Relaxed structures: Cu2In2Te3S

In Cu2In2Te3S, every Cu atom was replaced by Li, Ag or Au. Each began in the structure of Cu2In2Te3S, and the atoms and the lattice relaxed within its symmetry.

Cu2In2Te3S (C2), relaxed in PBEsol (VASP):
{"group": "C2", "cell": {"a": 13.435, "b": 6.001, "c": 6.019, "beta": 116.48}, "sites": [["Cu", "4c", 0.113, 0.1031, 0.3347], ["In", "4c", 0.1203, 0.6467, 0.884], ["S", "2a", 0, 0.9026, 0], ["Te", "2b", 0, 0.3416, 0.5], ["Te", "4c", 0.249, 0.3781, 0.2914]]}

Ag2In2Te3S (C2), relaxed in PBEsol (VASP):
{"group": "C2", "cell": {"a": 13.771, "b": 6.293, "c": 6.243, "beta": 115.95}, "sites": [["Ag", "4c", 0.1128, 0.8559, 0.8345], ["In", "4c", 0.121, 0.3921, 0.3832], ["S", "2b", 0, 0.6166, 0.5], ["Te", "2a", 0, 0.1215, 0], ["Te", "4c", 0.2498, 0.633, 0.2337]]}
